Relaxed structures: Co5Pd3

Films of Co5Pd3 with (11-20) faces were cut to different thicknesses. Each has the bulk's composition, and bare surfaces. Indices refer to the conventional cell of the ordered crystal (R3m). On the cubic axes of the simpler crystal in which Co and Pd aren't told apart, (11-20) is of the type {110}. The in-plane lattice was held at the bulk's, and all atoms relaxed.

The (11-20) surface of Co5Pd3 (R3m), 3.9 Å film, spin-polarized, relaxed in r2SCAN:
24
Lattice="16.9416 0.0061 0 -0.408 4.5261 0 0 0 15.6012" pbc="T T F"
Pd 10.22 1.619 6.4
Pd -0.087 2.297 6.417
Pd 12.531 3.443 6.4
Co 14.795 0.623 6.663
Co 4.15 1.143 6.725
Co 6.024 2.822 6.714
Co 1.906 3.964 6.697
Co 7.92 4.474 6.693
Pd 0.068 0.029 7.801
Co 6.279 0.611 7.801
Pd 12.6 1.172 7.801
Co 2.059 1.669 7.801
Co 8.125 2.216 7.801
Co 14.634 2.873 7.801
Co 3.962 3.41 7.801
Pd 10.142 3.889 7.801
Co 14.795 0.623 8.938
Co 4.15 1.143 8.876
Co 6.024 2.822 8.887
Co 1.906 3.964 8.904
Co 7.92 4.474 8.908
Pd 10.22 1.619 9.201
Pd -0.087 2.297 9.184
Pd 12.531 3.443 9.202

The (11-20) surface of Co5Pd3 (R3m), 3.9 Å film, spin-polarized, relaxed in PBEsol:
24
Lattice="16.7281 0 0 -0.4045 4.4871 0 0 0 15.6012" pbc="T T F"
Pd 10.082 1.588 6.425
Pd -0.113 2.294 6.44
Pd 12.373 3.429 6.424
Co 14.612 0.644 6.703
Co 4.098 1.12 6.713
Co 5.98 2.756 6.71
Co 1.902 3.993 6.7
Co 7.797 4.377 6.699
Pd 0.085 0.056 7.801
Co 6.192 0.475 7.801
Pd 12.414 1.179 7.801
Co 2.072 1.734 7.801
Co 7.994 2.175 7.801
Co 14.454 2.845 7.801
Co 3.901 3.39 7.801
Pd 10.018 3.832 7.801
Co 14.612 0.644 8.898
Co 4.098 1.12 8.888
Co 5.98 2.756 8.891
Co 1.902 3.993 8.901
Co 7.797 4.377 8.902
Pd 10.082 1.588 9.176
Pd -0.113 2.294 9.162
Pd 12.373 3.429 9.177

The (11-20) surface of Co5Pd3 (R3m), 5.2 Å film, spin-polarized, relaxed in r2SCAN:
32
Lattice="16.9416 0.0061 0 -0.408 4.5261 0 0 0 16.9017" pbc="T T F"
Pd 10.201 1.496 6.335
Pd 12.558 3.52 6.327
Pd -0.159 2.415 6.362
Co 14.814 0.687 6.752
Co 6.068 2.705 6.837
Co 1.878 4.026 6.836
Co 7.923 4.374 6.81
Co 4.157 1.167 6.855
Pd 12.608 1.231 7.704
Co 2.085 1.811 7.717
Co 8.147 2.091 7.739
Co 14.591 2.92 7.747
Pd 10.153 3.773 7.697
Pd 0.072 0.145 7.752
Co 6.266 0.441 7.786
Co 3.964 3.449 7.766
Co 4.168 1.186 9.136
Pd -0.132 2.409 9.149
Co 6.062 2.704 9.116
Co 14.795 0.657 9.155
Pd 10.357 1.509 9.205
Pd 12.404 3.495 9.197
Co 1.881 4.074 9.185
Co 7.943 4.354 9.163
Co 3.953 3.43 10.047
Co 6.272 0.442 10.065
Co 2.082 1.763 10.066
Co 8.127 2.111 10.092
Co 14.61 2.95 10.15
Pd 0.045 0.151 10.54
Pd 12.762 1.257 10.575
Pd 9.997 3.759 10.567

The (11-20) surface of Co5Pd3 (R3m), 5.2 Å film, spin-polarized, relaxed in PBEsol:
32
Lattice="16.7281 0 0 -0.4045 4.4871 0 0 0 16.9017" pbc="T T F"
Pd 10.065 1.512 6.361
Pd -0.119 2.346 6.409
Pd 12.383 3.471 6.357
Co 14.626 0.675 6.785
Co 4.115 1.124 6.826
Co 5.98 2.727 6.824
Co 1.89 4.021 6.813
Co 7.79 4.315 6.801
Pd 0.079 0.102 7.742
Pd 12.435 1.209 7.71
Pd 10.012 3.768 7.705
Co 6.188 0.48 7.78
Co 2.076 1.794 7.751
Co 8.029 2.072 7.769
Co 14.406 2.905 7.768
Co 3.909 3.377 7.781
Co 14.608 0.662 9.133
Co 4.111 1.133 9.12
Co 5.986 2.724 9.121
Co 7.826 4.315 9.133
Pd 10.214 1.524 9.197
Pd -0.123 2.346 9.16
Pd 12.233 3.452 9.192
Co 1.873 4.038 9.151
Co 6.182 0.483 10.078
Co 2.092 1.778 10.089
Co 7.992 2.071 10.1
Co 14.423 2.918 10.117
Co 3.912 3.368 10.075
Pd 0.083 0.102 10.493
Pd 12.585 1.227 10.545
Pd 9.862 3.755 10.54

The (11-20) surface of Co5Pd3 (R3m), 6.5 Å film, spin-polarized, relaxed in r2SCAN:
40
Lattice="16.9416 0.0061 0 -0.408 4.5261 0 0 0 18.2023" pbc="T T F"
Pd 10.131 1.564 6.328
Pd 12.6 3.491 6.327
Pd -0.092 2.351 6.369
Co 14.837 0.68 6.747
Co 4.151 1.162 6.835
Co 6.053 2.732 6.835
Co 1.944 4.019 6.787
Co 7.854 4.414 6.783
Pd 12.593 1.21 7.644
Pd 10.128 3.838 7.64
Pd 0.102 0.09 7.698
Co 2.098 1.769 7.823
Co 8.093 2.128 7.829
Co 14.624 2.915 7.816
Co 6.243 0.464 7.87
Co 3.963 3.415 7.868
Co 14.755 0.656 9.101
Co 4.188 1.156 9.101
Pd 10.289 1.576 9.101
Pd -0.123 2.356 9.101
Co 6.038 2.744 9.101
Pd 12.446 3.455 9.101
Co 1.921 4.092 9.101
Co 7.957 4.372 9.101
Co 6.243 0.464 10.332
Co 3.963 3.415 10.334
Co 2.098 1.769 10.38
Co 8.093 2.128 10.373
Co 14.624 2.915 10.386
Pd 0.102 0.09 10.504
Pd 12.593 1.21 10.558
Pd 10.128 3.838 10.562
Co 4.151 1.162 11.367
Co 6.053 2.732 11.368
Co 1.944 4.019 11.416
Co 7.854 4.414 11.419
Co 14.837 0.68 11.456
Pd -0.092 2.351 11.833
Pd 10.131 1.564 11.875
Pd 12.6 3.491 11.875

The (11-20) surface of Co5Pd3 (R3m), 6.5 Å film, spin-polarized, relaxed in PBEsol:
40
Lattice="16.7281 0 0 -0.4045 4.4871 0 0 0 18.2023" pbc="T T F"
Pd 10.021 1.576 6.364
Pd -0.085 2.31 6.408
Pd 12.412 3.427 6.36
Co 14.648 0.643 6.768
Co 4.125 1.119 6.819
Co 5.95 2.756 6.815
Co 1.936 3.977 6.79
Co 7.73 4.392 6.791
Pd 0.106 0.067 7.705
Pd 12.432 1.171 7.667
Pd 9.988 3.828 7.664
Co 2.1 1.74 7.819
Co 7.972 2.152 7.824
Co 14.447 2.856 7.809
Co 6.169 0.505 7.872
Co 3.914 3.373 7.865
Co 14.583 0.643 9.101
Co 4.084 1.14 9.101
Pd 10.153 1.595 9.101
Pd -0.118 2.309 9.101
Co 5.996 2.753 9.101
Pd 12.3 3.404 9.101
Co 1.889 4.009 9.101
Co 7.834 4.346 9.101
Co 6.169 0.505 10.33
Co 3.914 3.373 10.337
Co 2.1 1.74 10.383
Co 7.972 2.152 10.378
Co 14.447 2.856 10.393
Pd 0.106 0.067 10.497
Pd 12.432 1.171 10.535
Pd 9.988 3.828 10.538
Co 14.648 0.643 11.434
Co 4.125 1.119 11.383
Co 5.95 2.756 11.387
Co 1.936 3.977 11.412
Co 7.73 4.392 11.411
Pd 10.021 1.576 11.839
Pd -0.085 2.31 11.794
Pd 12.412 3.427 11.843
